Relaxed structures from a DFT study of interstitial Cr in MoSi2 (P6222)

They can include metastable forms and reference structures, such as a clean host or a free molecule. Learned potentials proposed many of the starting structures, and made any amorphous part.

A periodic cell (CrMo24Si48, charge +2), relaxed in r2SCAN:
73
Lattice="0 -7.9397 -6.5772 0 -7.9397 6.5772 -9.1679 0 -6.5772" pbc="T T T"
Si -8.03 -8.571 -10.984
Mo -8.042 -9.92 -8.798
Si -8.054 -7.28 -8.788
Mo -5.742 -5.959 -8.774
Si -8.018 -4.604 -8.764
Si -5.763 -8.733 -8.62
Si -7.049 -12.843 -6.906
Si -9.152 -14.578 -6.564
Mo -4.61 -11.923 -6.555
Mo -6.9 -7.935 -6.559
Mo -2.308 -7.949 -6.572
Si -4.595 -6.649 -6.583
Si -6.905 -5.284 -6.587
Mo -4.6 -3.993 -6.58
Si -6.894 -2.718 -6.576
Si -6.899 -10.499 -6.542
Si -4.574 -9.261 -6.538
Cr -6.124 -14.127 -5.472
Si -3.406 -11.251 -4.389
Si -8.061 -11.228 -4.367
Mo -5.756 -9.889 -4.366
Mo -1.161 -9.935 -4.398
Si -8.065 -8.588 -4.36
Si -3.464 -8.598 -4.396
Si -5.732 -7.28 -4.383
Si -1.147 -7.296 -4.398
Mo -8.047 -5.972 -4.4
Mo -3.466 -5.964 -4.392
Si -5.766 -4.667 -4.389
Si -1.228 -4.613 -4.382
Si -3.449 -3.354 -4.38
Si -8.027 -3.305 -4.427
Mo -5.727 -2.065 -4.394
Mo -8.124 -13.825 -4.347
Si -5.683 -12.365 -4.227
Si -5.464 -15.566 -4.045
Si -3.432 -7.33 -2.263
Si -8.15 -4.593 -2.341
Si -3.472 -15.268 -2.175
Mo -1.173 -13.913 -2.197
Si -3.435 -12.576 -2.199
Si -1.226 -11.255 -2.2
Mo -8.057 -9.937 -2.174
Mo -3.448 -9.939 -2.215
Si -5.702 -8.591 -2.189
Si -1.117 -8.601 -2.209
Si -8.058 -7.288 -2.176
Mo -5.739 -5.96 -2.187
Mo -1.179 -5.965 -2.199
Si -3.428 -4.643 -2.181
Si -5.783 -3.347 -2.208
Si -1.192 -3.329 -2.19
Mo -3.465 -2.018 -2.173
Si -5.775 -11.214 -2.128
Si -4.376 -6.684 -0.149
Si -2.325 -13.227 -0.008
Mo -0.065 -11.863 -0.008
Si -2.32 -10.617 -0.006
Si -4.588 -9.292 -0.01
Si -0.028 -9.239 -0.004
Mo -6.871 -8.052 -0.047
Mo -2.281 -7.977 -0.016
Si -0.007 -6.65 -0.019
Si -2.286 -5.271 0.001
Mo -0.018 -3.993 0
Si -2.296 -2.689 -0.009
Si -0.027 -1.305 0.006
Mo -1.168 -9.93 2.193
Si -3.364 -8.681 2.169
Si -1.142 -7.3 2.188
Mo -3.46 -5.973 2.185
Si -1.188 -4.638 2.19
Si -1.138 -8.599 4.394

A periodic cell (CrMo24Si48), relaxed in r2SCAN:
73
Lattice="0 -7.9397 -6.5772 0 -7.9397 6.5772 -9.1679 0 -6.5772" pbc="T T T"
Si -8.08 -8.593 -10.971
Mo -8.027 -9.922 -8.795
Si -8.044 -7.284 -8.788
Mo -5.732 -5.956 -8.794
Si -8.01 -4.6 -8.79
Si -5.707 -8.675 -8.669
Si -7.188 -13.104 -6.798
Mo -4.571 -11.815 -6.594
Si -6.872 -10.573 -6.562
Si -9.155 -9.249 -6.579
Si -4.563 -9.24 -6.564
Mo -6.871 -7.929 -6.575
Mo -2.3 -7.929 -6.568
Si -9.146 -6.651 -6.585
Si -4.574 -6.636 -6.595
Si -6.884 -5.274 -6.596
Mo -9.159 -3.982 -6.566
Mo -4.587 -3.981 -6.574
Si -6.897 -2.668 -6.564
Si -9.166 -1.307 -6.594
Cr -5.711 -13.882 -5.509
Mo -8.095 -13.859 -4.363
Si -3.382 -11.258 -4.392
Si -8.054 -11.235 -4.39
Mo -1.146 -9.924 -4.398
Mo -5.743 -9.841 -4.366
Si -8.04 -8.585 -4.372
Si -3.456 -8.592 -4.41
Si -5.718 -7.258 -4.375
Si -1.128 -7.271 -4.382
Mo -8.011 -5.967 -4.388
Mo -3.45 -5.941 -4.39
Si -5.742 -4.649 -4.372
Si -1.178 -4.617 -4.373
Si -8.003 -3.318 -4.411
Si -3.418 -3.325 -4.373
Mo -5.72 -2.062 -4.368
Si -5.771 -15.526 -4.167
Si -5.714 -12.252 -4.156
Si -3.373 -7.328 -2.303
Si -8.086 -4.582 -2.298
Si -3.454 -15.248 -2.215
Mo -1.137 -13.892 -2.18
Si -3.422 -12.572 -2.212
Si -1.199 -11.25 -2.2
Mo -8.054 -9.936 -2.196
Mo -3.435 -9.929 -2.217
Si -5.69 -8.579 -2.163
Si -1.097 -8.602 -2.199
Si -8.064 -7.29 -2.172
Mo -1.161 -5.959 -2.178
Si -3.404 -4.623 -2.169
Si -5.773 -3.331 -2.163
Si -1.156 -3.314 -2.191
Mo -3.41 -1.978 -2.199
Si -5.756 -11.173 -2.087
Mo -5.731 -5.955 -2.147
Si -4.28 -6.782 -0.227
Si -0.024 -14.615 0.005
Si -2.312 -13.199 -0.009
Mo -0.059 -11.859 -0.013
Si -2.301 -10.602 0
Si -4.586 -9.284 0.016
Mo -6.883 -8.026 -0.025
Mo -2.227 -7.994 -0.009
Si -2.27 -5.237 0.005
Si -2.293 -2.662 -0.016
Mo -1.146 -9.925 2.184
Si -3.411 -8.613 2.189
Si -1.114 -7.292 2.202
Mo -3.364 -5.993 2.207
Si -1.163 -4.638 2.195
Si -1.14 -8.597 4.386

A periodic cell (CrMo24Si48, atomic moments summing to 1.7 μB), relaxed in r2SCAN:
73
Lattice="0 -7.9397 -6.5772 0 -7.9397 6.5772 -9.1679 0 -6.5772" pbc="T T T"
Si -8.07 -8.579 -10.97
Mo -8.046 -9.924 -8.802
Si -8.06 -7.283 -8.796
Mo -5.751 -5.973 -8.802
Si -8.028 -4.62 -8.801
Si -5.744 -8.712 -8.645
Si -7.124 -12.923 -6.839
Mo -4.592 -11.867 -6.6
Si -6.888 -10.529 -6.555
Si -4.575 -9.263 -6.554
Mo -6.892 -7.935 -6.567
Mo -2.318 -7.945 -6.568
Si -4.595 -6.65 -6.594
Si -6.907 -5.282 -6.598
Mo -4.609 -3.997 -6.584
Si -6.907 -2.691 -6.574
Cr -5.922 -14.01 -5.486
Mo -8.159 -13.868 -4.386
Si -8.058 -11.256 -4.387
Si -3.398 -11.26 -4.393
Mo -5.756 -9.867 -4.364
Mo -1.168 -9.937 -4.396
Si -8.066 -8.594 -4.368
Si -3.472 -8.6 -4.4
Si -5.737 -7.276 -4.373
Si -1.152 -7.287 -4.392
Mo -8.036 -5.976 -4.396
Mo -3.476 -5.958 -4.388
Si -5.766 -4.667 -4.377
Si -1.206 -4.625 -4.377
Si -8.025 -3.317 -4.423
Si -3.447 -3.346 -4.377
Mo -5.73 -2.088 -4.375
Si -5.668 -12.313 -4.206
Si -5.56 -15.58 -4.119
Si -3.424 -7.336 -2.272
Si -8.132 -4.594 -2.32
Si -3.474 -15.271 -2.198
Mo -1.154 -13.906 -2.181
Si -3.429 -12.572 -2.199
Si -1.227 -11.251 -2.2
Mo -8.073 -9.95 -2.203
Mo -3.458 -9.938 -2.213
Si -5.719 -8.589 -2.157
Si -1.121 -8.602 -2.205
Si -8.065 -7.302 -2.165
Mo -5.753 -5.966 -2.151
Mo -1.186 -5.967 -2.18
Si -3.417 -4.632 -2.177
Si -5.794 -3.349 -2.181
Si -1.183 -3.327 -2.195
Mo -3.436 -2.001 -2.189
Si -5.79 -11.207 -2.116
Si -4.313 -6.691 -0.172
Si -0.013 -14.609 0.004
Si -2.329 -13.218 -0.005
Mo -0.083 -11.853 -0.017
Si -2.327 -10.611 -0.005
Si -4.61 -9.278 0.005
Si -0.019 -9.249 -0.007
Mo -6.918 -8.063 -0.003
Mo -2.26 -7.986 -0.008
Si -0.002 -6.658 -0.014
Si -2.281 -5.252 0.009
Mo -0.011 -3.993 0.003
Si -2.3 -2.681 -0.017
Si -0.019 -1.318 -0.005
Mo -1.167 -9.934 2.18
Si -3.38 -8.655 2.179
Si -1.136 -7.297 2.206
Mo -3.402 -5.981 2.23
Si -1.182 -4.642 2.197
Si -1.145 -8.608 4.392

A periodic cell (CrMo24Si48, atomic moments summing to 3.4 μB), relaxed in r2SCAN:
73
Lattice="0 -7.9397 -6.5772 0 -7.9397 6.5772 -9.1679 0 -6.5772" pbc="T T T"
Si -8.094 -8.598 -10.967
Mo -8.043 -9.932 -8.798
Si -8.058 -7.29 -8.79
Mo -5.75 -5.966 -8.791
Si -8.024 -4.609 -8.79
Si -5.724 -8.699 -8.655
Si -7.143 -13.039 -6.803
Mo -4.578 -11.827 -6.575
Si -6.883 -10.557 -6.562
Si -4.579 -9.256 -6.557
Mo -6.889 -7.937 -6.575
Mo -2.317 -7.944 -6.574
Si -4.592 -6.648 -6.596
Si -6.902 -5.283 -6.596
Mo -4.603 -3.993 -6.575
Si -6.916 -2.675 -6.556
Cr -5.745 -13.902 -5.458
Mo -8.139 -13.886 -4.383
Si -3.401 -11.271 -4.393
Si -8.085 -11.238 -4.393
Mo -1.166 -9.933 -4.394
Mo -5.771 -9.845 -4.363
Si -8.062 -8.588 -4.372
Si -3.473 -8.604 -4.41
Si -5.738 -7.266 -4.38
Si -1.153 -7.284 -4.389
Mo -8.04 -5.974 -4.395
Mo -3.461 -5.955 -4.396
Si -5.76 -4.664 -4.379
Si -1.193 -4.631 -4.381
Si -8.024 -3.327 -4.411
Si -3.434 -3.343 -4.374
Mo -5.729 -2.083 -4.364
Si -5.706 -15.561 -4.147
Si -5.789 -12.248 -4.142
Si -3.395 -7.336 -2.302
Si -8.105 -4.597 -2.3
Si -3.476 -15.263 -2.213
Mo -1.157 -13.905 -2.178
Si -3.444 -12.584 -2.214
Si -1.225 -11.262 -2.204
Mo -8.069 -9.937 -2.196
Mo -3.459 -9.942 -2.223
Si -5.713 -8.578 -2.168
Si -1.109 -8.61 -2.203
Si -8.071 -7.298 -2.17
Mo -5.752 -5.966 -2.176
Mo -1.175 -5.967 -2.177
Si -3.432 -4.636 -2.17
Si -5.79 -3.353 -2.168
Si -1.186 -3.328 -2.195
Mo -3.432 -1.996 -2.196
Si -5.777 -11.173 -2.076
Si -4.356 -6.839 -0.227
Si -0.03 -14.615 0.003
Si -2.327 -13.21 -0.013
Mo -0.068 -11.861 -0.019
Si -2.319 -10.611 -0.007
Si -4.608 -9.315 0.015
Si -0.006 -9.258 -0.007
Mo -6.914 -8.041 0.003
Mo -2.256 -8.009 -0.017
Si 0.001 -6.659 -0.012
Si -2.298 -5.253 0.002
Mo -0.007 -3.986 0.004
Si -2.302 -2.672 -0.012
Si -0.022 -1.317 -0.011
Mo -1.165 -9.933 2.18
Si -3.412 -8.631 2.187
Si -1.137 -7.299 2.196
Mo -3.362 -5.984 2.193
Si -1.176 -4.647 2.189
Si -1.147 -8.604 4.384

A periodic cell (CrMo24Si48, charge -2), relaxed in r2SCAN:
73
Lattice="0 -7.9397 -6.5772 0 -7.9397 6.5772 -9.1679 0 -6.5772" pbc="T T T"
Cr -9.164 -7.929 -11.842
Si -7.587 -8.674 -10.744
Si -8.086 -7.282 -8.762
Mo -5.717 -5.95 -8.758
Si -7.986 -4.619 -8.782
Mo -7.972 -9.949 -8.701
Si -5.699 -8.587 -8.744
Si -9.044 -14.405 -6.795
Si -6.839 -13.199 -6.589
Mo -4.582 -11.909 -6.566
Si -6.852 -10.619 -6.565
Si -4.601 -9.238 -6.595
Mo -2.375 -7.992 -6.615
Mo -6.881 -7.925 -6.57
Si -4.588 -6.656 -6.59
Si -9.162 -6.647 -6.572
Si -6.881 -5.255 -6.589
Mo -9.162 -3.982 -6.594
Mo -4.583 -3.973 -6.574
Si -6.869 -2.639 -6.577
Si -5.632 -15.17 -4.408
Mo -7.945 -13.849 -4.361
Si -5.75 -12.55 -4.371
Si -7.999 -11.27 -4.386
Si -3.424 -11.266 -4.373
Mo -1.236 -9.961 -4.356
Mo -5.738 -9.917 -4.393
Si -8.045 -8.593 -4.402
Si -3.539 -8.649 -4.4
Si -5.734 -7.281 -4.396
Mo -8.03 -5.943 -4.396
Mo -3.524 -5.912 -4.387
Si -1.14 -4.657 -4.398
Si -5.784 -4.599 -4.392
Si -8.032 -3.286 -4.401
Si -3.388 -3.34 -4.391
Mo -5.646 -2.028 -4.392
Si -1.586 -7.216 -4.164
Si -3.477 -15.237 -2.196
Mo -1.161 -13.881 -2.241
Si -3.422 -12.573 -2.182
Si -1.194 -11.263 -2.203
Si -5.753 -11.248 -2.182
Mo -8.015 -9.939 -2.238
Mo -3.465 -9.937 -2.177
Si -5.698 -8.585 -2.193
Si -1.092 -8.598 -2.182
Si -8.014 -7.313 -2.236
Si -3.476 -7.297 -2.167
Mo -5.709 -5.941 -2.22
Si -7.972 -4.604 -2.215
Si -3.439 -4.611 -2.189
Si -5.734 -3.333 -2.19
Si -1.202 -3.337 -2.214
Mo -3.467 -2 -2.22
Mo -1.203 -5.934 -2.122
Si -0.12 -1.466 -0.209
Si -2.297 -13.242 0
Mo -0.001 -11.894 -0.017
Si -2.287 -10.626 -0.009
Si -4.58 -9.223 -0.014
Si -0.004 -9.232 0.004
Mo -2.283 -7.955 0.008
Mo -6.786 -7.886 -0.038
Si -4.565 -6.641 -0.02
Si -2.314 -5.259 0.014
Si -2.326 -2.678 -0.013
Mo -1.143 -9.934 2.181
Si -3.437 -8.598 2.181
Si -1.125 -7.286 2.174
Mo -3.437 -5.96 2.184
Si -1.172 -4.604 2.192
Si -1.159 -8.57 4.343

A periodic cell (CrMo24Si48, charge -2, atomic moments summing to 1.6 μB), relaxed in r2SCAN:
73
Lattice="0 -7.9397 -6.5772 0 -7.9397 6.5772 -9.1679 0 -6.5772" pbc="T T T"
Si -7.665 -8.612 -10.721
Si -7.966 -4.619 -8.768
Mo -7.981 -9.944 -8.707
Si -5.694 -8.578 -8.744
Si -8.063 -7.265 -8.738
Mo -5.689 -5.935 -8.74
Si -9.027 -14.309 -6.829
Si -6.831 -13.196 -6.584
Mo -4.584 -11.907 -6.561
Si -6.853 -10.615 -6.567
Si -4.589 -9.235 -6.592
Mo -2.356 -7.987 -6.643
Mo -6.878 -7.926 -6.571
Si -9.162 -6.652 -6.567
Si -4.569 -6.654 -6.582
Si -6.869 -5.26 -6.577
Mo -9.158 -4.005 -6.599
Mo -4.583 -3.971 -6.551
Si -6.875 -2.637 -6.574
Cr -0.002 -7.932 -5.426
Si -5.662 -15.174 -4.39
Si -5.744 -12.554 -4.359
Si -7.991 -11.283 -4.392
Si -3.427 -11.264 -4.362
Mo -5.728 -9.919 -4.4
Si -8.037 -8.592 -4.405
Si -3.511 -8.645 -4.387
Si -5.721 -7.277 -4.395
Mo -8.023 -5.945 -4.395
Mo -3.482 -5.93 -4.372
Si -1.132 -4.671 -4.401
Si -5.779 -4.595 -4.383
Si -8.037 -3.273 -4.403
Si -3.391 -3.344 -4.384
Mo -5.69 -2.009 -4.377
Mo -7.936 -13.85 -4.317
Mo -1.237 -9.964 -4.321
Si -1.512 -7.273 -4.141
Mo -1.164 -13.869 -2.263
Mo -8.009 -9.952 -2.26
Si -3.476 -15.236 -2.204
Si -3.431 -12.571 -2.175
Si -1.21 -11.261 -2.191
Si -5.743 -11.249 -2.175
Mo -3.486 -9.946 -2.162
Si -5.699 -8.585 -2.202
Si -1.11 -8.616 -2.157
Si -8.025 -7.311 -2.241
Si -3.48 -7.303 -2.167
Mo -5.707 -5.935 -2.224
Si -7.972 -4.597 -2.223
Si -3.443 -4.614 -2.187
Si -5.731 -3.328 -2.188
Si -1.202 -3.345 -2.225
Mo -3.468 -2.006 -2.227
Mo -1.195 -5.939 -2.128
Si -0.137 -1.565 -0.244
Mo -6.812 -7.892 -0.065
Si -2.292 -13.244 0.004
Mo -0.01 -11.872 -0.022
Si -2.299 -10.62 0.002
Si -4.599 -9.224 -0.006
Si -0.006 -9.227 0.01
Mo -2.29 -7.953 0.008
Si -4.579 -6.645 -0.015
Si -2.316 -5.262 0.01
Si -2.336 -2.68 -0.011
Mo -1.147 -9.933 2.182
Si -3.45 -8.601 2.183
Si -1.131 -7.289 2.17
Mo -3.446 -5.96 2.177
Si -1.18 -4.594 2.186
Si -1.148 -8.572 4.337

A periodic cell (CrMo24Si48, charge -4), relaxed in r2SCAN:
73
Lattice="0 -7.9397 -6.5772 0 -7.9397 6.5772 -9.1679 0 -6.5772" pbc="T T T"
Si -7.717 -8.626 -10.747
Si -7.964 -4.631 -8.776
Mo -7.969 -9.947 -8.699
Si -5.694 -8.586 -8.745
Si -8.065 -7.278 -8.745
Mo -5.68 -5.937 -8.736
Si -9.05 -14.29 -6.809
Mo -2.338 -8.021 -6.653
Si -6.834 -13.196 -6.589
Mo -4.582 -11.909 -6.556
Si -6.849 -10.613 -6.564
Si -4.582 -9.233 -6.589
Mo -6.875 -7.922 -6.566
Si -9.159 -6.658 -6.57
Si -4.553 -6.662 -6.577
Si -6.864 -5.262 -6.577
Mo -9.145 -4.033 -6.605
Si -6.877 -2.635 -6.571
Mo -4.581 -3.97 -6.54
Cr -0.002 -7.936 -5.478
Si -5.674 -15.187 -4.38
Si -5.744 -12.559 -4.356
Si -7.989 -11.3 -4.392
Si -3.429 -11.259 -4.359
Mo -5.728 -9.917 -4.399
Si -8.038 -8.592 -4.4
Si -3.498 -8.63 -4.377
Si -5.712 -7.276 -4.392
Mo -8.02 -5.947 -4.396
Mo -3.484 -5.922 -4.366
Si -1.138 -4.666 -4.406
Si -5.784 -4.589 -4.383
Si -8.034 -3.274 -4.408
Si -3.39 -3.348 -4.383
Mo -5.691 -2.014 -4.372
Mo -7.923 -13.882 -4.32
Mo -1.254 -9.935 -4.32
Si -1.458 -7.252 -4.171
Mo -1.17 -13.85 -2.263
Mo -8.006 -9.97 -2.261
Si -3.473 -15.237 -2.195
Si -3.428 -12.57 -2.172
Si -5.746 -11.251 -2.172
Si -1.212 -11.251 -2.198
Mo -3.496 -9.948 -2.158
Si -5.701 -8.584 -2.194
Si -1.107 -8.6 -2.167
Si -8.043 -7.31 -2.228
Si -3.48 -7.298 -2.168
Mo -5.698 -5.929 -2.228
Si -7.971 -4.591 -2.223
Si -3.443 -4.616 -2.19
Si -1.202 -3.351 -2.224
Si -5.73 -3.325 -2.192
Mo -3.478 -2.014 -2.229
Mo -1.204 -5.938 -2.121
Si -0.12 -1.588 -0.229
Mo -6.822 -7.86 -0.075
Si -2.292 -13.246 0.008
Mo -0.019 -11.846 -0.027
Si -2.303 -10.618 0.002
Si -4.614 -9.217 0
Si -0.006 -9.221 0.006
Mo -2.29 -7.957 0.01
Si -4.585 -6.647 -0.012
Si -2.317 -5.266 0.013
Si -2.334 -2.683 -0.014
Mo -1.153 -9.928 2.18
Si -3.459 -8.602 2.186
Si -1.131 -7.288 2.175
Mo -3.447 -5.96 2.18
Si -1.182 -4.576 2.186
Si -1.132 -8.574 4.348

A periodic cell (CrMo24Si48, charge -4, atomic moments summing to 1.6 μB), relaxed in r2SCAN:
73
Lattice="0 -7.9397 -6.5772 0 -7.9397 6.5772 -9.1679 0 -6.5772" pbc="T T T"
Si -7.704 -8.592 -10.716
Si -7.974 -4.61 -8.762
Mo -7.972 -9.944 -8.695
Si -5.699 -8.58 -8.743
Si -8.061 -7.252 -8.725
Mo -5.698 -5.927 -8.737
Si -9.012 -14.297 -6.836
Si -6.821 -13.192 -6.588
Mo -4.587 -11.914 -6.561
Si -6.848 -10.616 -6.564
Si -4.59 -9.236 -6.596
Mo -2.379 -8.007 -6.637
Mo -6.882 -7.925 -6.559
Si -9.166 -6.654 -6.557
Si -4.57 -6.655 -6.584
Si -6.88 -5.252 -6.573
Si -6.892 -2.622 -6.584
Mo -4.586 -3.969 -6.546
Cr -0.002 -7.946 -5.477
Si -5.668 -15.178 -4.389
Si -5.738 -12.559 -4.354
Si -7.978 -11.287 -4.39
Si -3.434 -11.264 -4.36
Mo -5.704 -9.926 -4.408
Si -8.03 -8.587 -4.405
Si -3.501 -8.644 -4.39
Si -5.71 -7.282 -4.392
Mo -8.005 -5.953 -4.391
Mo -3.471 -5.939 -4.379
Si -1.132 -4.67 -4.396
Si -5.779 -4.592 -4.387
Si -8.036 -3.269 -4.397
Si -3.391 -3.346 -4.387
Mo -5.699 -1.997 -4.383
Mo -7.92 -13.858 -4.33
Mo -1.257 -9.963 -4.328
Si -1.47 -7.289 -4.143
Mo -1.167 -13.854 -2.274
Mo -8.008 -9.925 -2.301
Si -3.477 -15.233 -2.195
Si -3.426 -12.571 -2.173
Si -1.208 -11.263 -2.194
Si -5.756 -11.244 -2.178
Mo -3.483 -9.948 -2.161
Si -5.695 -8.584 -2.2
Si -1.109 -8.62 -2.15
Si -8.038 -7.315 -2.243
Si -3.473 -7.303 -2.17
Mo -5.689 -5.928 -2.233
Si -7.969 -4.598 -2.221
Si -3.438 -4.616 -2.191
Si -5.732 -3.323 -2.192
Si -1.192 -3.337 -2.213
Mo -3.482 -2.008 -2.237
Mo -1.199 -5.937 -2.122
Si -0.154 -1.597 -0.267
Mo -6.794 -7.875 -0.06
Si -2.288 -13.261 -0.001
Mo -0.001 -11.866 -0.007
Si -2.296 -10.627 0.001
Si -4.602 -9.224 -0.009
Si -0.002 -9.223 0.016
Mo -2.287 -7.957 0.019
Si -4.575 -6.645 -0.018
Si -2.323 -5.264 0.015
Mo -0.03 -4.026 0.026
Si -2.346 -2.692 -0.012
Mo -1.155 -9.931 2.178
Si -3.457 -8.599 2.186
Si -1.127 -7.29 2.177
Mo -3.453 -5.964 2.179
Si -1.187 -4.594 2.192
Si -1.128 -8.565 4.339

A periodic cell (CrMo24Si48, charge -3, atomic moments summing to 0.8 μB), relaxed in r2SCAN:
73
Lattice="0 -7.9397 -6.5772 0 -7.9397 6.5772 -9.1679 0 -6.5772" pbc="T T T"
Si -7.678 -8.609 -10.725
Si -7.969 -4.621 -8.774
Mo -7.972 -9.947 -8.697
Si -5.699 -8.581 -8.745
Si -8.068 -7.267 -8.738
Mo -5.689 -5.934 -8.737
Si -9.015 -14.32 -6.833
Si -6.825 -13.195 -6.587
Mo -4.584 -11.908 -6.562
Si -6.852 -10.614 -6.567
Si -4.594 -9.236 -6.593
Mo -2.372 -8.006 -6.632
Mo -6.88 -7.921 -6.565
Si -9.163 -6.652 -6.566
Si -4.571 -6.657 -6.584
Si -6.871 -5.256 -6.579
Mo -9.158 -4.001 -6.598
Mo -4.583 -3.971 -6.551
Si -6.88 -2.629 -6.576
Cr -0.004 -7.929 -5.43
Si -5.66 -15.177 -4.387
Si -5.741 -12.555 -4.36
Si -7.99 -11.289 -4.389
Si -3.43 -11.264 -4.364
Mo -5.73 -9.92 -4.4
Si -8.04 -8.592 -4.403
Si -3.516 -8.642 -4.384
Si -5.718 -7.279 -4.393
Mo -8.022 -5.944 -4.397
Mo -3.484 -5.936 -4.379
Si -1.131 -4.677 -4.401
Si -5.78 -4.592 -4.386
Si -8.037 -3.269 -4.401
Si -3.39 -3.346 -4.387
Mo -5.688 -2.002 -4.384
Mo -7.918 -13.859 -4.331
Mo -1.257 -9.955 -4.332
Si -1.502 -7.28 -4.14
Mo -1.164 -13.861 -2.26
Mo -8.011 -9.957 -2.258
Si -3.475 -15.234 -2.196
Si -3.426 -12.571 -2.174
Si -1.207 -11.26 -2.197
Si -5.748 -11.249 -2.175
Mo -3.487 -9.948 -2.16
Si -5.699 -8.586 -2.194
Si -1.104 -8.615 -2.155
Si -8.022 -7.316 -2.242
Si -3.475 -7.3 -2.168
Mo -5.701 -5.934 -2.227
Si -7.968 -4.594 -2.222
Si -3.441 -4.615 -2.192
Si -5.732 -3.325 -2.193
Si -1.204 -3.347 -2.224
Mo -3.474 -2.007 -2.23
Mo -1.2 -5.935 -2.118
Si -0.145 -1.553 -0.245
Mo -6.796 -7.874 -0.055
Si -2.287 -13.253 0.002
Mo -0.011 -11.876 -0.021
Si -2.297 -10.624 0
Si -4.598 -9.222 -0.007
Si -0.003 -9.227 0.011
Mo -2.288 -7.958 0.014
Si -4.575 -6.644 -0.015
Si -2.317 -5.263 0.012
Si -2.341 -2.681 -0.014
Mo -1.148 -9.933 2.18
Si -3.452 -8.599 2.184
Si -1.127 -7.289 2.174
Mo -3.444 -5.959 2.177
Si -1.181 -4.587 2.189
Si -1.151 -8.569 4.339

A periodic cell (CrMo24Si48, charge -1, atomic moments summing to 0.8 μB), relaxed in r2SCAN:
73
Lattice="0 -7.9397 -6.5772 0 -7.9397 6.5772 -9.1679 0 -6.5772" pbc="T T T"
Si -8.084 -8.596 -10.966
Mo -8.029 -9.925 -8.792
Si -8.047 -7.289 -8.778
Mo -5.733 -5.956 -8.769
Si -8.006 -4.607 -8.795
Si -5.695 -8.662 -8.676
Si -7.193 -13.074 -6.79
Mo -4.542 -11.804 -6.608
Si -6.86 -10.567 -6.56
Si -9.152 -9.251 -6.578
Si -4.563 -9.251 -6.564
Mo -6.866 -7.934 -6.571
Mo -2.301 -7.931 -6.571
Si -9.146 -6.653 -6.58
Si -4.572 -6.642 -6.591
Si -6.885 -5.268 -6.59
Mo -9.155 -3.98 -6.568
Mo -4.589 -3.975 -6.571
Si -6.894 -2.658 -6.565
Cr -5.719 -13.89 -5.56
Mo -8.107 -13.895 -4.353
Si -8.036 -11.255 -4.397
Si -3.378 -11.254 -4.388
Mo -1.147 -9.923 -4.398
Mo -5.744 -9.847 -4.353
Si -8.042 -8.59 -4.372
Si -3.458 -8.595 -4.412
Si -5.719 -7.261 -4.368
Si -1.13 -7.276 -4.381
Mo -8.007 -5.966 -4.387
Mo -3.455 -5.941 -4.389
Si -5.742 -4.645 -4.365
Si -1.174 -4.619 -4.368
Si -8.003 -3.314 -4.413
Si -3.417 -3.32 -4.373
Mo -5.723 -2.058 -4.356
Si -5.802 -15.502 -4.178
Si -5.678 -12.28 -4.176
Si -3.374 -7.328 -2.303
Si -8.086 -4.583 -2.298
Si -3.458 -15.243 -2.222
Mo -1.131 -13.892 -2.175
Si -3.419 -12.567 -2.204
Si -1.201 -11.248 -2.198
Mo -8.062 -9.945 -2.209
Mo -3.434 -9.927 -2.215
Si -5.688 -8.579 -2.159
Si -1.096 -8.605 -2.197
Si -8.069 -7.297 -2.177
Mo -1.167 -5.96 -2.173
Si -3.399 -4.616 -2.174
Si -5.775 -3.331 -2.158
Si -1.159 -3.312 -2.197
Mo -3.403 -1.969 -2.212
Si -5.769 -11.189 -2.097
Mo -5.73 -5.955 -2.135
Si -4.269 -6.8 -0.218
Si -0.023 -14.622 0.006
Si -2.31 -13.197 -0.005
Mo -0.065 -11.857 -0.008
Si -2.304 -10.599 0.001
Si -4.597 -9.288 0.018
Mo -6.911 -8.037 -0.039
Mo -2.217 -7.995 -0.005
Si -2.268 -5.229 0.006
Si -2.288 -2.656 -0.019
Si -0.002 -1.313 -0.02
Mo -1.148 -9.923 2.176
Si -3.43 -8.592 2.181
Si -1.12 -7.29 2.208
Mo -3.356 -5.956 2.216
Si -1.163 -4.633 2.198
Si -1.137 -8.599 4.38
